Computed properties of Hf2FePtSb2 (I-42d)

The starting structure is a calculated one from the Open Quantum Materials Database.

Method
The geometry is from PBEsol (our DFT code, 420 eV cutoff) under symmetry constraints. Single-point runs followed with the hybrid HSE06 (our DFT code). Values from the machine-learned potential PET-OMat-S follow a separate relaxation.

Computing times, on virtual CPUs of a shared AMD EPYC server
Method | k-points | One run
PBEsol (our DFT code) | 6×6×6 | 2.2 min on 1 CPU
r2SCAN (our DFT code) | 6×6×6 | 56 s on 2 CPUs
mTASK (VASP) | 6×6×6 | not given
HSE06 (our DFT code) | 3×3×3 | 1.8 min on 2 CPUs
HSE06 (VASP) | 3×3×3 | not given
PET-OMat-S | n/a | under 1 s on 1 CPU
One run is the wall time to compute the 12-atom cell from scratch, at fixed geometry with those k-points, plus any analysis of its bands, orbitals and charges, which differs between methods. Semilocal runs correct the energies, forces and stresses of HSE06 (our DFT code) and HSE06 (VASP) for a coarse k-mesh, and a single run's time leaves them out.

The properties listed below are for a state with no moment on Fe. Spin-orbit coupling is left out of the properties listed below, though the crystal holds Pt and Sb. The HSE06 k-mesh is coarse, which can put its gap about 0.1 eV off.

Structure
The crystal is tetragonal (I-42d). Its primitive cell in fractional coordinates:
a, b, c = 7.522, 7.522, 7.522 Å; α, β, γ = 131.41°, 131.41°, 71.16°
Fe 0.75 0.25 0.5
Fe 0 0 0
Sb 0.1045 0.625 0.9795
Sb 0.375 0.3545 0.4795
Sb 0.6455 0.125 0.0205
Sb 0.875 0.8955 0.5205
Hf 0.6339 0.625 0.5089
Hf 0.375 0.8839 0.0089
Hf 0.1161 0.125 0.4911
Hf 0.875 0.3661 0.9911
Pt 0.25 0.75 0.5
Pt 0.5 0.5 0

Properties
Property | Method and value
Band gap (eV) | PBEsol gives 1.15, HSE06 gives 1.69
Formation energy (eV/atom) | PBEsol gives −0.772, PET-OMat-S gives −0.721
Volume per atom (Å³) | PBEsol gives 19.53, PET-OMat-S gives 20.14
Bulk modulus (GPa) | PBEsol gives 154, PET-OMat-S gives 138
Harmonic-mean hole mass (m_e) | PBEsol gives 1.18
Shear modulus (GPa) | PBEsol gives 74, PET-OMat-S gives 70

In PBEsol the gap is indirect; the valence edge is mainly Fe d; the conduction edge is mainly Fe d and Hf d.

Stability
At 0 K, PBEsol finds no imaginary vibration at the zone centre.